Relaxed structures: TiB2

In TiB2, one Ti atom in 8 was replaced by Sc or V. All runs used one cell of 24 atoms, in which the atoms and the lattice relaxed.

TiB2 (P6/mmm), relaxed in optB86b-vdW (VASP):
{"group": "P6/mmm", "cell": {"a": 3.028, "c": 3.217}, "sites": [["B", "2d", "1/3", "2/3", 0.5], ["Ti", "1a", 0, 0, 0]]}

TiB2 (P6/mmm), relaxed in r2SCAN+D3(BJ)-ATM (our DFT code):
{"group": "P6/mmm", "cell": {"a": 3.017, "c": 3.212}, "sites": [["B", "2d", "1/3", "2/3", 0.5], ["Ti", "1a", 0, 0, 0]]}

Sc substituting for Ti in TiB2 (P6/mmm), 1 in 8, relaxed in r2SCAN (our DFT code):
{"group": "P6/mmm", "cell": {"a": 6.075, "c": 6.519}, "sites": [["B", "4h", "1/3", "2/3", 0.2526], ["B", "12o", 0.1676, 0.3352, 0.2535], ["Sc", "1a", 0, 0, 0], ["Ti", "1b", 0, 0, 0.5], ["Ti", "3f", 0, 0.5, 0], ["Ti", "3g", 0, 0.5, 0.5]]}

Sc substituting for Ti in TiB2 (P6/mmm), 1 in 8, relaxed in PBEsol (our DFT code):
{"group": "P6/mmm", "cell": {"a": 6.058, "c": 6.441}, "sites": [["B", "4h", "1/3", "2/3", 0.2523], ["B", "12o", 0.1675, 0.3351, 0.2534], ["Sc", "1a", 0, 0, 0], ["Ti", "1b", 0, 0, 0.5], ["Ti", "3f", 0, 0.5, 0], ["Ti", "3g", 0, 0.5, 0.5]]}

Sc substituting for Ti in TiB2 (P6/mmm), 1 in 8, relaxed in optB86b-vdW (VASP):
{"group": "P6/mmm", "cell": {"a": 6.079, "c": 6.503}, "sites": [["B", "4h", "1/3", "2/3", 0.2524], ["B", "12o", 0.1676, 0.3351, 0.2533], ["Sc", "1a", 0, 0, 0], ["Ti", "1b", 0, 0, 0.5], ["Ti", "3f", 0, 0.5, 0], ["Ti", "3g", 0, 0.5, 0.5]]}

Sc substituting for Ti in TiB2 (P6/mmm), 1 in 8, relaxed in r2SCAN+D3(BJ)-ATM (our DFT code):
{"group": "P6/mmm", "cell": {"a": 6.06, "c": 6.495}, "sites": [["B", "4h", "1/3", "2/3", 0.2525], ["B", "12o", 0.1676, 0.3352, 0.2534], ["Sc", "1a", 0, 0, 0], ["Ti", "1b", 0, 0, 0.5], ["Ti", "3f", 0, 0.5, 0], ["Ti", "3g", 0, 0.5, 0.5]]}

V substituting for Ti in TiB2 (P6/mmm), 1 in 8, relaxed in r2SCAN (our DFT code):
{"group": "P6/mmm", "cell": {"a": 6.039, "c": 6.392}, "sites": [["B", "4h", "1/3", "2/3", 0.2482], ["B", "12o", 0.1662, 0.3323, 0.2483], ["Ti", "1b", 0, 0, 0.5], ["Ti", "3f", 0, 0.5, 0], ["Ti", "3g", 0, 0.5, 0.5], ["V", "1a", 0, 0, 0]]}

V substituting for Ti in TiB2 (P6/mmm), 1 in 8, relaxed in PBEsol (our DFT code):
{"group": "P6/mmm", "cell": {"a": 6.024, "c": 6.32}, "sites": [["B", "4h", "1/3", "2/3", 0.2483], ["B", "12o", 0.1662, 0.3324, 0.2483], ["Ti", "1b", 0, 0, 0.5], ["Ti", "3f", 0, 0.5, 0], ["Ti", "3g", 0, 0.5, 0.5], ["V", "1a", 0, 0, 0]]}

V substituting for Ti in TiB2 (P6/mmm), 1 in 8, relaxed in optB86b-vdW (VASP):
{"group": "P6/mmm", "cell": {"a": 6.046, "c": 6.383}, "sites": [["B", "4h", "1/3", "2/3", 0.2483], ["B", "12o", 0.1662, 0.3324, 0.2484], ["Ti", "1b", 0, 0, 0.5], ["Ti", "3f", 0, 0.5, 0], ["Ti", "3g", 0, 0.5, 0.5], ["V", "1a", 0, 0, 0]]}

V substituting for Ti in TiB2 (P6/mmm), 1 in 8, relaxed in r2SCAN+D3(BJ)-ATM (our DFT code):
{"group": "P6/mmm", "cell": {"a": 6.024, "c": 6.368}, "sites": [["B", "4h", "1/3", "2/3", 0.2482], ["B", "12o", 0.1662, 0.3323, 0.2483], ["Ti", "1b", 0, 0, 0.5], ["Ti", "3f", 0, 0.5, 0], ["Ti", "3g", 0, 0.5, 0.5], ["V", "1a", 0, 0, 0]]}
